Relaxed structures: Cu2NF

The amount of O in Cu2NF was varied, by putting it in place of one F atom in cells of 32 and 16 atoms. In each cell the atoms and the lattice relaxed.

Cu2NF (P-4m2), relaxed in r2SCAN (VASP):
{"group": "P-4m2", "cell": {"a": 2.893, "c": 5.546}, "sites": [["Cu", "2g", 0, 0.5, 0.713], ["F", "1a", 0, 0, 0], ["N", "1d", 0, 0, 0.5]]}

O substituting for F in Cu2NF (P-4m2), 12.5% O, relaxed in r2SCAN (VASP):
{"group": "I-42m", "cell": {"a": 8.16, "c": 10.972}, "sites": [["Cu", "8i", 0.1203, 0.1203, 0.8715], ["Cu", "8i", 0.1251, 0.1251, 0.3533], ["Cu", "16j", 0.1203, 0.3679, 0.6456], ["F", "2b", 0, 0, 0.5], ["F", "4c", 0, 0.5, 0], ["F", "8i", 0.2455, 0.2455, 0.5034], ["N", "4d", 0, 0.5, 0.25], ["N", "4e", 0, 0, 0.2449], ["N", "8i", 0.2406, 0.2406, 0.756], ["O", "2a", 0, 0, 0]]}

O substituting for F in Cu2NF (P-4m2), 12.5% O, relaxed in PBEsol (VASP):
{"group": "I-42m", "cell": {"a": 8.114, "c": 10.956}, "sites": [["Cu", "8i", 0.1204, 0.1204, 0.8718], ["Cu", "8i", 0.1249, 0.1249, 0.3526], ["Cu", "16j", 0.1199, 0.3674, 0.6459], ["F", "2b", 0, 0, 0.5], ["F", "4c", 0, 0.5, 0], ["F", "8i", 0.2453, 0.2453, 0.5035], ["N", "4d", 0, 0.5, 0.25], ["N", "4e", 0, 0, 0.2444], ["N", "8i", 0.2403, 0.2403, 0.7562], ["O", "2a", 0, 0, 0]]}

O substituting for F in Cu2NF (P-4m2), 25% O, relaxed in r2SCAN (VASP):
{"group": "I-4m2", "cell": {"a": 5.764, "c": 10.829}, "sites": [["Cu", "8i", 0, 0.2443, 0.8658], ["Cu", "8i", 0, 0.2489, 0.3564], ["F", "2b", 0, 0, 0.5], ["F", "4f", 0, 0.5, 0.5019], ["N", "2c", 0, 0.5, 0.25], ["N", "2d", 0, 0.5, 0.75], ["N", "4e", 0, 0, 0.2478], ["O", "2a", 0, 0, 0]]}

O substituting for F in Cu2NF (P-4m2), 25% O, relaxed in PBEsol (VASP):
{"group": "I-4m2", "cell": {"a": 5.738, "c": 10.804}, "sites": [["Cu", "8i", 0, 0.245, 0.8658], ["Cu", "8i", 0, 0.2484, 0.3558], ["F", "2b", 0, 0, 0.5], ["F", "4f", 0, 0.5, 0.5011], ["N", "2c", 0, 0.5, 0.25], ["N", "2d", 0, 0.5, 0.75], ["N", "4e", 0, 0, 0.2471], ["O", "2a", 0, 0, 0]]}
